Crystal record: Cd2Pb2SSe3 (P3m1)

Cd2Pb2SSe3 was modelled from Cd2Zn2SSe3 (P3m1; itself made from CdSe by substitution) by replacing Zn by Pb.

r2SCAN: meta-GGA DFT (our DFT code), gave the structure
HSE06: hybrid DFT (VASP), at the r2SCAN geometry

Computing times, on virtual CPUs of a shared AMD EPYC server
Method | k-points | One run
r2SCAN (our DFT code) | 7×7×2 | 83 s on 1 CPU
MS2 (GPAW) | 7×7×2 | not given
TASK (VASP) | 7×7×2 | not given
M05-2X (VASP) | 4×4×1 | not given
HSE06 (VASP) | 5×5×2 | not given
One run is the wall time to compute the 8-atom cell from scratch, at fixed geometry with those k-points, plus any analysis of its bands, orbitals and charges, which differs between methods. Semilocal runs correct the energies, forces and stresses of HSE06 (VASP) for a coarse k-mesh, and a single run's time leaves them out.

An atom moved by 0.8 Å as the cell relaxed, so its bonds may not be those that it was built with. A machine-learned potential finds that this structure, once disturbed, distorts and gains at least 48 meV per atom. Spin-orbit coupling is left out of the properties listed below, though the crystal holds Pb. The formation energy's elemental references include the S8 molecule. The HSE06 k-mesh is coarse, which can put its gap about 0.05 eV off.

Band gap (eV): r2SCAN gives 1.38, HSE06 gives 1.69
Formation energy (eV/atom): r2SCAN gives −0.603
Volume per atom (Å³): r2SCAN gives 32.37

In r2SCAN the gap is indirect; the valence edge is mainly Se p; the conduction edge is mainly Pb p. M05-2X typically makes a semiconductor's gap 2.1 eV too wide. The hybrid M05-2X in the program VASP disagrees on the band gap, giving 3.75 eV. LDA in the program Quantum ESPRESSO disagrees on the band gap, giving 0.84 eV.

At 0 K, PBEsol in our DFT code finds a vibration that is very soft or unstable.

data_Cd2Pb2SSe3
_symmetry_space_group_name_H-M 'P3m1'
_symmetry_Int_Tables_number 156
_cell_length_a 4.304
_cell_length_b 4.304
_cell_length_c 16.141
_cell_angle_alpha 90
_cell_angle_beta 90
_cell_angle_gamma 120
loop_
_atom_site_label
_atom_site_fract_x
_atom_site_fract_y
_atom_site_fract_z
S1 0.3333 0.6667 0.9704
Pb1 0 0 0.4901
Pb2 0.3333 0.6667 0.7777
Se1 0.3333 0.6667 0.4013
Se2 0 0 0.1815
Se3 0 0 0.6864
Cd1 0.3333 0.6667 0.2318
Cd2 0 0 0.0125